Relaxed structures: GeBiSbTe4

In a sheet of GeBiSbTe4, one Ge atom in 4 was replaced by B, Ga or Au. All runs used one cell of 28 atoms, in which the atoms and the in-plane lattice relaxed.

B substituting for Ge in a sheet of GeBiSbTe4, 1 in 4, relaxed in PBEsol (GPAW):
28
Lattice="8.4729 0 0 -4.2364 7.3377 0 0 0 24.1102" pbc="T T F"
Te -2.118 3.669 6.57
Te 2.118 3.714 6.561
Te 0.039 7.315 6.561
Te 4.197 7.315 6.561
Sb 0.006 2.442 8.209
Sb 4.23 2.442 8.209
Sb -2.118 6.122 8.209
Sb 2.118 6.115 8.287
Te 2.118 1.223 10.218
Te 6.355 1.229 10.221
Te -0.006 4.889 10.221
Te 4.242 4.889 10.221
Bi 2.118 3.69 12.246
Bi 0.018 7.327 12.246
Bi 4.218 7.327 12.246
Bi -2.118 3.669 12.338
Te -0.018 2.456 14.121
Te 4.255 2.456 14.121
Te -2.118 6.094 14.121
Te 2.118 6.115 14.076
Ge 6.355 1.36 16.036
Ge -0.119 4.823 16.036
Ge 4.355 4.823 16.036
B 2.118 1.223 17.152
Te 0.232 0.134 17.361
Te 4.005 0.134 17.361
Te 2.118 3.401 17.361
Te -2.118 3.669 17.526

Ga substituting for Ge in a sheet of GeBiSbTe4, 1 in 4, spin-polarized, relaxed in PBEsol (GPAW):
28
Lattice="8.4263 0 0 -4.2131 7.2974 0 0 0 24.1102" pbc="T T F"
Te -2.107 3.649 6.535
Te 2.107 3.652 6.533
Te 0.003 7.296 6.533
Te 4.21 7.296 6.533
Sb 0.003 2.431 8.222
Sb 4.21 2.431 8.222
Sb -2.107 6.085 8.222
Sb 2.107 6.081 8.255
Te 2.107 1.216 10.196
Te 6.32 1.224 10.212
Te -0.007 4.861 10.212
Te 4.22 4.861 10.212
Bi 0.001 0 12.289
Bi 4.213 0 12.289
Bi 2.107 3.648 12.289
Bi -2.107 3.649 12.351
Te 0.035 2.412 14.15
Te 4.178 2.412 14.15
Te -2.107 6.121 14.15
Te 2.107 6.081 14.11
Ge 6.32 1.226 16.134
Ge -0.009 4.86 16.134
Ge 4.222 4.86 16.134
Ga 2.107 1.216 16.285
Te -2.107 3.649 17.543
Te 2.107 3.692 17.511
Te 0.037 7.276 17.511
Te 4.176 7.276 17.511

Au substituting for Ge in a sheet of GeBiSbTe4, 1 in 4, relaxed in PBEsol (GPAW):
28
Lattice="8.4209 0 0 -4.2105 7.2927 0 0 0 24.1102" pbc="T T F"
Te -2.105 3.646 6.505
Te 2.105 3.659 6.512
Te 0.011 7.287 6.512
Te 4.2 7.287 6.512
Sb 0.003 2.429 8.193
Sb 4.207 2.429 8.193
Sb -2.105 6.081 8.193
Sb 2.105 6.077 8.271
Te 2.105 1.215 10.175
Te 6.316 1.228 10.185
Te -0.011 4.856 10.185
Te 4.221 4.856 10.185
Bi 0.004 0.002 12.265
Bi 4.206 0.002 12.265
Bi 2.105 3.642 12.265
Bi -2.105 3.646 12.381
Te 0.036 2.41 14.141
Te 4.174 2.41 14.141
Te -2.105 6.119 14.141
Te 2.105 6.077 14.102
Ge 6.316 1.208 16.108
Ge 0.006 4.865 16.108
Ge 4.204 4.865 16.108
Au 2.105 1.215 16.755
Te -2.105 3.646 17.505
Te 2.105 3.778 17.507
Te 0.114 7.227 17.507
Te 4.096 7.227 17.507
